Crystal record: MnPtNi2 (C2/m)

This crystal was derived from CoPtNi2 (C2/m; itself made from Ni by substitution) by replacing Co by Mn.

How was it computed?
PBE: plane-wave DFT (GPAW), gave the structure
MACE-MPA-0: machine-learned potential, relaxed for itself
LAK: meta-GGA DFT (VASP), relaxed for itself

Computing times, on virtual CPUs of a shared server
Method | k-points | One run
PBE (GPAW) | 15×15×9 | 12 min on 8 CPUs
LAK (VASP) | 15×15×9 | not given
MACE-MPA-0 | n/a | under 1 s on 1 CPU
One run is the wall time to compute the 4-atom cell from scratch, at fixed geometry with those k-points, plus any analysis of its bands, orbitals and charges, which differs between methods.

The density of states is a broadened average over interpolated bands, and can be 20% or more from the value at the Fermi level itself. The formation energy's elemental references include antiferromagnetic fcc Mn. The Fermi velocity is from interpolated bands, which at times puts it 10 to 20% too low. The spins were started parallel, and another order may lie lower.

What does the calculation predict?
Property | PBE | MACE-MPA-0 | LAK
Formation energy (eV/atom) | −0.096 | −0.112 | n/a
Spin moment per atom (μB) | 1.28 | n/a | 1.44
Volume per atom (Å³) | 12.92 | 12.94 | 13.50
Bulk modulus (GPa) | n/a | 171 | n/a
Density of states at E_F (states/eV per atom) | 1.15 | n/a | 0.69
Mean Fermi velocity (10⁵ m/s) | 2.5 | n/a | 3.7

It has no band gap in PBE, and the states at the Fermi level are mainly Ni d.

What is known of its stability?
At 0 K, MACE-MPA-0 finds no imaginary vibration in a supercell of 32 atoms.

Where are the atoms?
The crystal is monoclinic (C2/m). Its primitive cell in POSCAR format:
MnPtNi2
1.0
4.3154 -1.3556 -0.063
4.3154 1.3556 -0.063
-0.8502 0 4.4301
Mn Ni Pt
1 2 1
Direct
0.5 0.5 0
0.7532 0.7532 0.7553
0.2468 0.2468 0.2447
0 0 0.5